Relaxed structures: CsBi2

One point defect at a time was put into CsBi2: Cs vacancy; Bi vacancy; Bi interstitial. The perfect cell has 24 atoms. Its lattice was held, and the atoms relaxed.

A neutral Cs vacancy in CsBi2 (Fd-3m), 24-atom cell, relaxed in r2SCAN (VASP):
{"group": "P-43m", "cell": {"a": 9.791}, "sites": [["Bi", "4e", 0.3762, 0.3762, 0.3762], ["Bi", "12i", 0.1255, 0.1255, 0.3597], ["Cs", "3c", 0, 0.5, 0.5], ["Cs", "4e", 0.2478, 0.2478, 0.7522]]}

A neutral Cs vacancy in CsBi2 (Fd-3m), 24-atom cell, relaxed in PBEsol (VASP):
{"group": "P-43m", "cell": {"a": 9.639}, "sites": [["Bi", "4e", 0.3765, 0.3765, 0.3765], ["Bi", "12i", 0.1239, 0.1239, 0.3647], ["Cs", "3c", 0, 0.5, 0.5], ["Cs", "4e", 0.2476, 0.2476, 0.7524]]}

A neutral Bi vacancy in CsBi2 (Fd-3m), 24-atom cell, relaxed in r2SCAN (VASP):
{"group": "R-3m", "cell": {"a": 13.846, "c": 16.958}, "sites": [["Bi", "9e", 0, 0.5, 0], ["Bi", "18g", 0, 0.2514, 0.5], ["Bi", "18h", 0.0821, 0.1641, 0.1768], ["Cs", "6c", 0, 0, 0.3807], ["Cs", "18h", 0.0107, 0.5054, 0.6265]]}

A neutral Bi vacancy in CsBi2 (Fd-3m), 24-atom cell, relaxed in PBEsol (VASP):
{"group": "R-3m", "cell": {"a": 13.631, "c": 16.695}, "sites": [["Bi", "9e", 0, 0.5, 0], ["Bi", "18g", 0, 0.2522, 0.5], ["Bi", "18h", 0.0822, 0.1645, 0.1756], ["Cs", "6c", 0, 0, 0.3807], ["Cs", "18h", 0.0098, 0.5049, 0.6265]]}

A neutral Bi interstitial in CsBi2 (Fd-3m), 24-atom cell, relaxed in r2SCAN (VASP):
25
Lattice="-9.7905 0 0 0 0 9.7905 0 9.7905 0" pbc="T T T"
Cs -4.93 4.924 0.397
Bi -6.154 8.477 1.052
Bi -3.803 1.196 1.196
Bi -1.286 3.628 1.178
Bi -8.658 5.932 1.163
Cs -7.728 1.921 1.921
Cs -2.411 7.374 2.404
Bi -1.286 1.178 3.628
Bi -3.452 3.597 3.597
Bi -8.671 8.502 3.651
Bi -5.898 6.96 3.874
Bi -6.514 4.117 4.117
Cs -4.93 0.397 4.924
Cs -0.155 4.924 4.924
Bi -8.658 1.163 5.932
Bi -1.252 8.617 6.043
Bi -3.65 6.241 6.241
Bi -5.898 3.874 6.96
Cs -7.48 7.341 7.341
Cs -2.411 2.404 7.374
Bi -6.154 1.052 8.477
Bi -8.671 3.651 8.502
Bi -3.773 8.506 8.506
Bi -1.252 6.043 8.617
Cs -0.168 9.648 9.648

A neutral Bi interstitial in CsBi2 (Fd-3m), 24-atom cell, relaxed in PBEsol (VASP):
25
Lattice="-9.6388 0 0 0 0 9.6388 0 9.6388 0" pbc="T T T"
Cs -4.839 4.839 0.375
Bi -6.073 8.328 1.021
Bi -3.722 1.174 1.174
Bi -1.266 3.569 1.186
Bi -8.483 5.858 1.204
Cs -7.601 1.858 1.858
Cs -2.357 7.273 2.362
Bi -1.266 1.186 3.569
Bi -3.472 3.575 3.575
Bi -8.531 8.382 3.588
Bi -5.783 6.831 3.787
Bi -6.541 4.033 4.033
Cs -4.839 0.375 4.839
Cs -0.214 4.867 4.867
Bi -8.483 1.204 5.858
Bi -1.228 8.484 5.969
Bi -3.591 6.125 6.125
Bi -5.783 3.787 6.831
Cs -7.352 7.211 7.211
Cs -2.357 2.362 7.273
Bi -6.073 1.021 8.328
Bi -8.531 3.588 8.382
Bi -3.688 8.387 8.387
Bi -1.228 5.969 8.484
Cs -0.157 9.498 9.498
